Relaxed structures: InAlO3

In InAlO3, one Al atom in 6 (6-fold site) was replaced by Si or Zr. All runs used one cell of 30 atoms, in which the atoms and the lattice relaxed.

InAlO3 (P1), relaxed in PBE (VASP):
30
Lattice="-1.6305 -3.1318 6.2612 -4.4333 -1.5655 -6.0151 6.0634 -4.6968 -0.2456" pbc="T T T"
O 0.96 -4.696 -4.752
In -3.196 -3.132 -3.926
O -1.178 -3.131 -3.23
O 2.791 -6.263 -2.598
O -3.273 -4.697 -2.353
Al -1.279 -4.697 -1.894
Al -1.279 -1.566 -1.894
O 0.628 -7.829 -1.532
O 0.628 -4.697 -1.532
Al 1.504 -6.263 -1.28
Al 1.504 -3.131 -1.281
O 4.486 -4.697 -1.135
Al -4.559 -4.697 -1.035
O -1.577 -6.263 -0.889
O -1.577 -3.131 -0.889
O 2.143 -6.263 0.463
O 2.143 -3.132 0.463
O -3.921 -4.698 0.709
In 4.094 -4.696 0.859
In -1.97 -6.262 1.105
In -1.97 -3.131 1.105
O -0.671 -4.696 1.509
O -0.671 -1.565 1.509
In 1.237 -7.829 2.09
In 1.237 -4.697 2.09
O 3.255 -4.697 2.785
O -2.808 -3.132 3.031
O 1.161 -6.263 3.663
Al 3.154 -6.263 4.121
O -1.002 -4.698 4.729

Si substituting for Al (6-fold site) in InAlO3 (P1), 1 in 6, relaxed in PBE (VASP):
30
Lattice="-1.7219 -3.1123 6.4202 -4.3106 -1.5457 -6.0659 6.0306 -4.6545 -0.3434" pbc="T T T"
O 0.919 -4.666 -4.821
In -3.169 -3.103 -3.941
O -1.128 -2.948 -3.238
O 2.888 -6.21 -2.602
O -3.183 -4.609 -2.27
Al -1.216 -4.665 -1.881
Si -1.238 -1.547 -1.944
O 0.653 -7.751 -1.594
O 0.669 -4.665 -1.602
Al 1.547 -6.213 -1.324
Al 1.517 -3.107 -1.335
O 4.625 -4.78 -1.234
Al -4.51 -4.643 -1.006
O -1.477 -6.213 -0.863
O -1.39 -2.973 -0.904
O 2.228 -6.24 0.379
O 2.212 -3.065 0.358
O -3.821 -4.65 0.686
In 3.916 -4.672 0.772
In -2.074 -6.195 1.123
In -2.079 -3.099 1.105
O -0.712 -4.636 1.448
O -0.821 -1.554 1.711
In 1.128 -7.781 2.151
In 1.1 -4.662 2.275
O 3.141 -4.65 2.808
O -2.86 -3.262 3.19
O 1.114 -6.257 3.799
Al 3.087 -6.214 4.188
O -1.092 -4.657 4.731

Zr substituting for Al (6-fold site) in InAlO3 (P1), 1 in 6, relaxed in PBE (VASP):
30
Lattice="-1.7943 -3.2647 6.5308 -4.3441 -1.5032 -6.0706 6.1364 -4.7561 -0.3271" pbc="T T T"
O 0.943 -4.66 -4.771
In -3.245 -3.283 -3.916
O -1.205 -3.224 -3.297
O 2.78 -6.357 -2.723
O -3.252 -4.746 -2.243
Al -1.21 -4.83 -1.874
Zr -1.21 -1.585 -1.773
O 0.717 -4.736 -1.56
O 0.715 -7.924 -1.532
Al 1.559 -6.328 -1.343
Al 1.653 -3.2 -1.287
O 4.638 -4.587 -1.163
Al -4.476 -4.689 -0.886
O -1.434 -6.32 -0.772
O -1.473 -3.321 -0.798
O 2.459 -6.314 0.228
O 2.302 -3.121 0.397
O -3.845 -4.679 0.817
In 3.953 -4.722 0.876
In -2.124 -6.334 1.207
In -2.167 -3.152 1.223
O -0.753 -1.564 1.354
O -0.927 -4.728 1.859
In 1.083 -8.018 2.296
In 1.033 -4.911 2.378
O 3.145 -7.835 2.895
O 3.166 -4.825 2.888
O 1.097 -6.439 3.925
Al 3.118 -6.356 4.257
O -0.935 -4.826 5.011
